Relaxed structures: NiFe

Shear strain was applied to NiFe between [001] and [110]. The strain is the decrease of the right angle between them, in hundredths of a radian. Indices refer to the conventional cell of the ordered crystal (P4/mmm). On the cubic axes of the simpler crystal in which Fe and Ni aren't told apart, [001] is of the type <100> and [110] is of the type <100>. Only the atoms relaxed in the strained cells.

NiFe (P4/mmm), +2.25% shear strain between [001] and [110], spin-polarized, relaxed in PBEsol (VASP):
{"group": "C2/m", "cell": {"a": 3.488, "b": 3.488, "c": 3.534, "beta": 91.29}, "sites": [["Fe", "2a", 0, 0, 0], ["Ni", "2d", 0, 0.5, 0.5]]}

NiFe (P4/mmm), +2.25% shear strain between [001] and [110], spin-polarized, relaxed in r2SCAN (our DFT code):
{"group": "C2/m", "cell": {"a": 3.552, "b": 3.551, "c": 3.537, "beta": 91.29}, "sites": [["Fe", "2a", 0, 0, 0], ["Ni", "2d", 0, 0.5, 0.5]]}

NiFe (P4/mmm), +4.5% shear strain between [001] and [110], spin-polarized, relaxed in PBEsol (VASP):
{"group": "C2/m", "cell": {"a": 3.489, "b": 3.488, "c": 3.535, "beta": 92.58}, "sites": [["Fe", "2a", 0, 0, 0], ["Ni", "2d", 0, 0.5, 0.5]]}

NiFe (P4/mmm), +4.5% shear strain between [001] and [110], spin-polarized, relaxed in r2SCAN (our DFT code):
{"group": "C2/m", "cell": {"a": 3.552, "b": 3.551, "c": 3.538, "beta": 92.58}, "sites": [["Fe", "2a", 0, 0, 0], ["Ni", "2d", 0, 0.5, 0.5]]}

NiFe (P4/mmm), +6.75% shear strain between [001] and [110], spin-polarized, relaxed in PBEsol (VASP):
{"group": "C2/m", "cell": {"a": 3.49, "b": 3.488, "c": 3.536, "beta": 93.87}, "sites": [["Fe", "2a", 0, 0, 0], ["Ni", "2d", 0, 0.5, 0.5]]}

NiFe (P4/mmm), +6.75% shear strain between [001] and [110], spin-polarized, relaxed in LDA (GPAW):
{"group": "C2/m", "cell": {"a": 3.438, "b": 3.436, "c": 3.508, "beta": 93.87}, "sites": [["Fe", "2a", 0, 0, 0], ["Ni", "2d", 0, 0.5, 0.5]]}

NiFe (P4/mmm), +6.75% shear strain between [001] and [110], spin-polarized, relaxed in r2SCAN (our DFT code):
{"group": "C2/m", "cell": {"a": 3.553, "b": 3.551, "c": 3.539, "beta": 93.87}, "sites": [["Fe", "2a", 0, 0, 0], ["Ni", "2d", 0, 0.5, 0.5]]}
